Relaxed structures: Li2MgPb

One point defect at a time was put into Li2MgPb: Mg vacancy; Li-on-Pb antisite. The perfect cell has 24 atoms. Its lattice was held, and the atoms relaxed.

Li2MgPb (P63/mmc), relaxed in r2SCAN (VASP):
{"group": "P6_3/mmc", "cell": {"a": 4.862, "c": 8.708}, "sites": [["Li", "4f", "1/3", "2/3", 0.0813], ["Mg", "2b", 0, 0, 0.25], ["Pb", "2d", "1/3", "2/3", 0.75]]}

A neutral Mg vacancy in Li2MgPb (P63/mmc), 24-atom cell, spin-polarized, relaxed in r2SCAN (VASP):
{"group": "P-62m", "cell": {"a": 8.42, "c": 8.708}, "sites": [["Li", "6i", 0, 0.3153, 0.1657], ["Li", "6i", 0, 0.6579, 0.3283], ["Mg", "1b", 0, 0, 0.5], ["Mg", "2c", "1/3", "2/3", 0], ["Mg", "2d", "1/3", "2/3", 0.5], ["Pb", "3f", 0, 0.6877, 0], ["Pb", "3g", 0, 0.3327, 0.5]]}

A neutral Mg vacancy in Li2MgPb (P63/mmc), 24-atom cell, spin-polarized, relaxed in PBEsol (VASP):
{"group": "P-62m", "cell": {"a": 8.419, "c": 8.624}, "sites": [["Li", "6i", 0, 0.34, 0.1686], ["Li", "6i", 0, 0.6784, 0.3334], ["Mg", "1a", 0, 0, 0], ["Mg", "2c", "1/3", "2/3", 0], ["Mg", "2d", "1/3", "2/3", 0.5], ["Pb", "3f", 0, 0.6672, 0], ["Pb", "3g", 0, 0.3039, 0.5]]}

A neutral Li-on-Pb antisite in Li2MgPb (P63/mmc), 24-atom cell, spin-polarized, relaxed in r2SCAN (VASP):
{"group": "P-62m", "cell": {"a": 8.42, "c": 8.708}, "sites": [["Li", "1a", 0, 0, 0], ["Li", "2e", 0, 0, 0.3335], ["Li", "4h", "1/3", "2/3", 0.3336], ["Li", "6i", 0, 0.6573, 0.1676], ["Mg", "3f", 0, 0.3226, 0], ["Mg", "3g", 0, 0.3326, 0.5], ["Pb", "2c", "1/3", "2/3", 0], ["Pb", "3g", 0, 0.6669, 0.5]]}

A neutral Li-on-Pb antisite in Li2MgPb (P63/mmc), 24-atom cell, spin-polarized, relaxed in PBEsol (VASP):
{"group": "P-62m", "cell": {"a": 8.419, "c": 8.624}, "sites": [["Li", "1b", 0, 0, 0.5], ["Li", "2e", 0, 0, 0.1683], ["Li", "4h", "1/3", "2/3", 0.1673], ["Li", "6i", 0, 0.3448, 0.3319], ["Mg", "3f", 0, 0.6659, 0], ["Mg", "3g", 0, 0.6794, 0.5], ["Pb", "2d", "1/3", "2/3", 0.5], ["Pb", "3f", 0, 0.3314, 0]]}
